Zr3In2Ga (P4/mmm)

Zr3In2Ga was built from Zr3In2Al (P4/mmm) by replacing Al by Ga.

Method
Our DFT code relaxed the cell in r2SCAN, with our DFT code's soft PAW datasets, plane waves to 500 eV, Gaussian smearing of 0.1 eV. A copy was also relaxed with the hybrid HSE06 (our DFT code).

Computing times, on virtual CPUs of a shared Intel Xeon server
Method | k-points | One run
r2SCAN (our DFT code) | 13×13×3 | 97 s on 1 CPU
OFR2 (VASP) | 13×13×3 | not given
r2SCAN+SOC (our DFT code) | 13×13×3 | 2.7 min on 1 CPU
HSE06 (our DFT code) | 11×11×3 | 85 s on 6 CPUs
HSEsol (our DFT code) | 11×11×3 | 74 s on 6 CPUs
One run is the wall time to compute the 6-atom cell from scratch, at fixed geometry with those k-points, plus any analysis of its bands, orbitals and charges, which differs between methods.

The plasma energy is the unscreened one, from the bands' slopes on the Fermi surface, which was sampled on a fine grid of its own, and not on the k-mesh. It is not the plasmon's energy, which is shifted by transitions between bands. Among metals that have been measured, Drude fits to optical data mostly come within 10% of such values for simple and noble metals. They are up to about 40% lower for transition metals and their compounds, and lower still for strongly correlated ones. The mean over directions is a root mean square, and can be far from the value in any one direction: here the values in the basal plane and along c differ by a factor of up to 1.9. The resistivity is only the part that phonons cause in a perfect, ordered crystal, by the Boltzmann equation with harmonic phonons and no thermal expansion. In tests, half of 74 compounds measured 1.1 to 2 times r2SCAN's value, or 1.2 to 2.1 times PBEsol's, in part from their defects. A quarter measured more, carbides often several times as much, and a few about a third less than was computed. The mean over directions is the inverse of the mean conductivity, and is near a polycrystal's value. HSE06 tends to make a metal's bands too wide and its moments too large, so a GGA is often nearer to measurement.

Structure
The crystal is tetragonal (P4/mmm). Its primitive cell in POSCAR format:
Zr3In2Ga
1.0
3.1156 0 0
0 3.1156 0
0 0 12.8885
Ga Zr In
1 3 2
Direct
0.5 0.5 0.5
0 0 0
0 0 0.3506
0 0 0.6494
0.5 0.5 0.1737
0.5 0.5 0.8263

Stability
At 0 K, r2SCAN finds no imaginary vibration in a supercell of 192 atoms.

Properties
Property | r2SCAN | HSE06
Formation energy (eV/atom) | −0.491 | −0.481
Volume per atom (Å³) | 20.85 | 20.76
Resistivity from phonons at 300 K (mean over directions), in μΩ cm | 18.5 | n/a
Drude plasma energy (mean over directions), in eV | 4.69 | n/a

It has no band gap in r2SCAN, and the states at the Fermi level are mainly Zr d. It has none in HSE06 or HSEsol either.